Relaxed structures: WMoSe2Te2

One point defect at a time was put into WMoSe2Te2: W-on-Se antisite (next to 3 W); Mo-on-Te antisite (next to 3 W); H interstitial. The perfect cell has 24 atoms. Its lattice was held, and the atoms relaxed.

A neutral W-on-Se antisite (next to 3 W) in WMoSe2Te2 (P3m1), 24-atom cell, relaxed in rev-vdW-DF2 (VASP):
{"group": "P3m1", "cell": {"a": 6.837, "c": 13.6}, "sites": [["Mo", "1a", 0, 0, 0.7302], ["Mo", "3d", 0.0022, 0.5011, 0.7278], ["Se", "1b", "1/3", "2/3", 0.6086], ["Se", "3d", 0.3293, 0.1647, 0.609], ["Se", "3d", 0.5003, 0.0006, 0.3898], ["Te", "1a", 0, 0, 0.1219], ["Te", "1b", "1/3", "2/3", 0.8672], ["Te", "3d", 0.0005, 0.5002, 0.1315], ["Te", "3d", 0.335, 0.1675, 0.8669], ["W", "1a", 0, 0, 0.3993], ["W", "1b", "1/3", "2/3", 0.2702], ["W", "3d", 0.309, 0.1545, 0.2759]]}

A neutral Mo-on-Te antisite (next to 3 W) in WMoSe2Te2 (P3m1), 24-atom cell, spin-polarized, relaxed in rev-vdW-DF2 (VASP):
{"group": "P3m1", "cell": {"a": 6.837, "c": 13.6}, "sites": [["Mo", "1a", 0, 0, 0.1258], ["Mo", "1a", 0, 0, 0.736], ["Mo", "3d", 0.0008, 0.5004, 0.7379], ["Se", "1a", 0, 0, 0.3929], ["Se", "1b", "1/3", "2/3", 0.6179], ["Se", "3d", 0.3349, 0.1674, 0.6179], ["Se", "3d", 0.5007, 0.0015, 0.3798], ["Te", "1b", "1/3", "2/3", 0.8758], ["Te", "3d", 0.002, 0.501, 0.1238], ["Te", "3d", 0.3303, 0.1651, 0.8752], ["W", "1b", "1/3", "2/3", 0.2626], ["W", "3d", 0.3067, 0.1534, 0.2617]]}

A neutral H interstitial in WMoSe2Te2 (P3m1), 24-atom cell, relaxed in rev-vdW-DF2 (VASP):
{"group": "P3m1", "cell": {"a": 6.837, "c": 13.6}, "sites": [["H", "1b", "1/3", "2/3", 0.7384], ["Mo", "1c", "2/3", "1/3", 0.7347], ["Mo", "3d", 0.1685, 0.3371, 0.734], ["Se", "1a", 0, 0, 0.6153], ["Se", "1c", "2/3", "1/3", 0.385], ["Se", "3d", 0.1667, 0.3334, 0.3851], ["Se", "3d", 0.5028, 0.0057, 0.6123], ["Te", "1a", 0, 0, 0.8727], ["Te", "1c", "2/3", "1/3", 0.1267], ["Te", "3d", 0.1666, 0.3333, 0.1266], ["Te", "3d", 0.5019, 0.0038, 0.8764], ["W", "1a", 0, 0, 0.265], ["W", "3d", 0, 0.5, 0.265]]}
